Triclinic ZrV6Pb2O18 from first principles

The starting structure is that of PbNb2O6 (R3), with Nb replaced by V, and the Pb on one of its sites replaced by Zr.

Method
VASP relaxed the atoms and the lattice in PBE+U, with PBE PAW potentials (O, V_pv, Zr_sv, Pb_d), a 520 eV cutoff, Gaussian smearing of 0.05 eV, U = 3.25 eV on V d and 3×3×3 k-points along the computed cell's own vectors. r2SCAN was run once at that geometry, with no U, from the same starting spins. The spins are collinear and spin–orbit coupling is left out, so no moment has an orbital part. An atom's moment is the part within a sphere round it, so the atoms' moments needn't add up to the cell's. In a test, such moments on V to Ni lay typically 0.2 to 0.4 μB from measured ordered moments. In a test, a search of spin orders like the one below ended with antiparallel spins for three in four known antiferromagnets, and with parallel ones for seven in eight ferromagnets.

Computing times, on virtual CPUs of a shared Intel Xeon server
Method | k-points | Work | Runs | Total CPU time
PBE+U (VASP) | 3×3×3 | 1 cell of 27 atoms, relaxed | 20 | 10 h
r2SCAN (VASP) | 3×3×3 | 1 cell of 27 atoms, fixed geometry | 1 | 82 min
A total includes any relaxation, mostly from another method's geometry, and further runs for band edges, spin states, other properties or references, whose cells and meshes can differ.

A machine-learned potential finds that the relaxed structure, once disturbed, distorts and gains about 5 meV per atom or more. The PBE+U formation energy is against the pure elements, each relaxed by the same method but with no U on V. It includes the fitted corrections of Wang et al. (2021) that the Materials Project uses: −0.687 eV for each O and −1.700 eV for each V. In a test on known compounds, such values lay typically 0.05 eV per atom from measured enthalpies, and over 0.18 in one case of ten. It doesn't show whether the crystal is stable against other compounds.

Structure
The crystal is triclinic (P1). Its 27-atom cell in POSCAR format:
ZrV6Pb2O18
1.0
4.9738 2.9985 3.6962
-5.1124 2.9331 3.9345
-0.1259 -5.7939 3.7079
O V Zr Pb
18 6 1 2
Direct
0.6085 0.0487 0.3304
0.3224 0.609 0.0522
0.0563 0.3325 0.6031
0.0541 0.5913 0.2997
0.3196 0.0554 0.6144
0.6121 0.3178 0.0498
0.2153 0.2525 0.9471
0.9445 0.2213 0.2368
0.2342 0.935 0.2425
0.9498 0.9339 0.4979
0.4814 0.9404 0.9498
0.8999 0.5274 0.8814
0.4345 0.4335 0.7156
0.7219 0.4221 0.4339
0.4595 0.728 0.453
0.7013 0.7089 0.1543
0.1767 0.6995 0.6925
0.7153 0.15 0.7077
0.4635 0.7979 0.1513
0.1365 0.4677 0.8006
0.8026 0.1413 0.4679
0.8452 0.4849 0.1872
0.2085 0.8611 0.4976
0.4858 0.1957 0.8565
0.6437 0.5908 0.6373
0.9751 0.9941 0.9961
0.2919 0.3197 0.3037

Spin moments in μB, in the same order of atoms:
PBE+U: 0.01 0.00 0.00 −0.10 0.01 0.08 0.01 0.00 0.00 0.00 0.02 0.00 0.00 0.00 0.00 −0.02 0.00 0.02 0.00 −0.01 −0.04 1.03 −0.01 −1.00 0.00 0.00 0.00
r2SCAN: 0.02 0.00 0.00 −0.12 0.01 0.09 0.00 0.00 0.00 0.00 0.03 0.00 0.00 0.00 0.00 −0.03 0.00 0.04 0.01 −0.01 −0.10 0.97 −0.03 −0.89 0.00 0.00 0.00

Results
Property | Method and value
Net spin moment of the 27-atom cell | PBE+U gives 0.00 μB, r2SCAN gives 0.00 μB
Formation energy | PBE+U gives −2.333 eV/atom
Volume | PBE+U gives 12.36 Å³ per atom

In PBE+U the state given has antiparallel spins that cancel, and a gap at the computed k-points. Its spins started with sizes of 3 μB on some of the V. The crystal was first relaxed from a start with parallel spins, and one other pattern of signs was then tried at that geometry. That lay 4 meV per atom of V below the first state, so it was relaxed in its turn and is the one given. The first had parallel spins, with a net moment of 2.00 μB for this cell. So small a difference leaves the true order open. The relaxation kept the symmetry of the atoms and their starting spins. Any distortions of under 0.02 Å were then averaged out. The crystal started in the space group R3 and ended in P1. That change may belong to this one state at 0 K, and need not be seen in a sample.